Relaxed structures: HfW2CrN2

Films of HfW2CrN2 with (110) faces were cut to different thicknesses. Each has the bulk's composition, and bare surfaces. Indices refer to the conventional cell of the ordered crystal (P4mm). The in-plane lattice was held at the bulk's, and all atoms relaxed.

The (110) surface of HfW2CrN2 (P4mm), 4.3 Å film, relaxed in LDA (VASP) (doubtful):
12
Lattice="7.4991 0 0 0 4.2812 0 0 0 15.14" pbc="T T F"
Hf 1.073 2.141 6.428
N 6.408 2.141 6.41
N 1.015 0 6.568
W 3.225 0 6.631
W 6.282 0 6.648
Cr 4.494 2.141 6.553
W 3.225 2.141 8.509
W 6.282 2.141 8.492
Cr 4.494 0 8.587
N 1.015 2.141 8.572
Hf 1.073 0 8.712
N 6.408 0 8.73

The (110) surface of HfW2CrN2 (P4mm), 6.4 Å film, relaxed in LDA (VASP) (doubtful):
18
Lattice="7.4991 0 0 0 4.2812 0 0 0 17.28" pbc="T T F"
N 1.053 0 6.285
N 6.385 2.141 6.404
W 3.164 0 6.54
Hf 1.032 2.141 6.504
W 6.339 0 6.644
Cr 4.502 2.141 6.657
Hf 1.273 0 8.64
Cr 4.514 0 8.64
N 6.489 0 8.64
N 0.904 2.141 8.64
W 3.152 2.141 8.64
W 6.209 2.141 8.64
W 6.339 0 10.636
Cr 4.502 2.141 10.623
W 3.164 0 10.74
Hf 1.032 2.141 10.776
N 6.385 2.141 10.876
N 1.053 0 10.995

The (110) surface of HfW2CrN2 (P4mm), 8.6 Å film, relaxed in LDA (VASP) (doubtful):
24
Lattice="7.4991 0 0 0 4.2812 0 0 0 19.42" pbc="T T F"
N 1.059 0 6.285
N 6.411 2.141 6.375
Hf 1.06 2.141 6.475
W 3.173 0 6.561
W 6.383 0 6.675
Cr 4.524 2.141 6.658
W 6.2 2.141 8.542
Hf 1.205 0 8.646
Cr 4.492 0 8.64
N 0.905 2.141 8.573
W 3.144 2.141 8.626
N 6.438 0 8.701
N 6.438 2.141 10.719
N 0.905 0 10.847
W 3.144 0 10.794
Hf 1.205 2.141 10.774
Cr 4.492 2.141 10.78
W 6.2 0 10.878
W 6.383 2.141 12.745
Cr 4.524 0 12.762
Hf 1.06 0 12.945
W 3.173 2.141 12.859
N 6.411 0 13.045
N 1.059 2.141 13.135
